Relaxed structures: GaP

Films of GaP with (10-10) faces were cut to different thicknesses. Each has the bulk's composition, and bare surfaces. The in-plane lattice was held at the bulk's, and all atoms relaxed.

The (10-10) surface of GaP (P63mc), 13.4 Å film, relaxed in PBE+D3(BJ) (GPAW):
16
Lattice="3.8681 0 0 0 6.3769 0 0 0 24.2045" pbc="T T F"
P 1.934 3.904 6.264
Ga 1.934 6.065 7.001
Ga 0 3.318 7.53
P 0 0.876 7.637
P 0 4.025 9.829
Ga 0 0.033 9.906
P 1.934 0.855 11.006
Ga 1.934 3.243 10.956
Ga 1.934 0.055 13.248
P 1.934 4.043 13.199
Ga 0 3.221 14.298
P 0 0.836 14.375
P 0 4.064 16.567
Ga 0 0.129 16.674
Ga 1.934 2.877 17.204
P 1.934 0.716 17.94
